Tetragonal TaSbO5 from first principles

This crystal was built from TaAsO5 (P4/n) by replacing As by Sb.

Method
Structure relaxed by r2SCAN in our DFT code. Also run on that structure: the hybrid HSE06 (VASP). Relaxed separately: PBEsol (our DFT code) and the machine-learned potential SevenNet-0.

Computing times, on virtual CPUs of a shared AMD EPYC server
Method | k-points | One run
r2SCAN (our DFT code) | 4×4×7 | 38 s on 1 CPU
PBEsol (our DFT code) | 4×4×7 | 26 s on 1 CPU
r2SCAN+D3(BJ)-ATM (our DFT code) | 4×4×7 | 21 s on 1 CPU
HSE06 (VASP) | 2×2×4 | not given
HSE06+BSE (VASP) | 4×4×7 | not given
SevenNet-0 | n/a | under 1 s on 1 CPU
One run is the wall time to compute the 14-atom cell from scratch, at fixed geometry with those k-points, plus any analysis of its bands, orbitals and charges, which differs between methods. The time of a method with +BSE in its name includes its semilocal bands and screening, but not the run whose gap it borrows.

Spin-orbit coupling is left out of the properties listed below, though the crystal holds Sb.

Structure
{"space_group": "P4/n (No. 85, origin choice 1)", "abc_angstrom": [6.9, 6.9, 3.934], "angles": [90, 90, 90], "sites": [["O", "2c", 0, 0.5, 0.2391], ["O", "8g", 0.2183, 0.0594, 0.2605], ["Sb", "2a", 0, 0, 0], ["Ta", "2c", 0.5, 0, 0.2919]]}

Ta has 6 O at 1.85 to 2.09 Å; Sb has 4 O at 1.87 Å.

Properties
Property | Method and value
Band gap (eV) | r2SCAN gives 2.88, HSE06 gives 3.98, PBEsol gives 2.20
Formation energy (eV/atom) | r2SCAN gives −2.137, PBEsol gives −1.978, SevenNet-0 gives −2.021
Volume per atom (Å³) | r2SCAN gives 13.38, PBEsol gives 13.42, SevenNet-0 gives 13.98
Mean static permittivity | r2SCAN gives 19.2, PBEsol gives 24.5
Bulk modulus (GPa) | PBEsol gives 62, SevenNet-0 gives 58
Harmonic-mean electron mass (m_e) | r2SCAN gives 0.537, PBEsol gives 0.519
Harmonic-mean hole mass (m_e) | r2SCAN gives 2.68, PBEsol gives 2.53
Mean electronic permittivity | r2SCAN gives 4.34, PBEsol gives 4.93

In r2SCAN the gap is indirect; the valence edge is mainly O p; the conduction edge is mainly Sb s and Ta d. Excitons were added by the Bethe-Salpeter equation (HSE06+BSE, in VASP), on r2SCAN bands moved rigidly to the gap of HSE06. The equation's k-mesh and limited bands can put its refractive index 5% off, or 10% near the absorption edge. HSE06's gap is often 1 to 3 eV too narrow in a wide-gap crystal, and about 1 eV in a thin film, which puts the excitons too low by as much, and an index up to 15% too high. In HSE06+BSE, the mean refractive index at 589 nm is 2.17.

Stability
At 0 K, r2SCAN finds no imaginary vibration at the zone centre.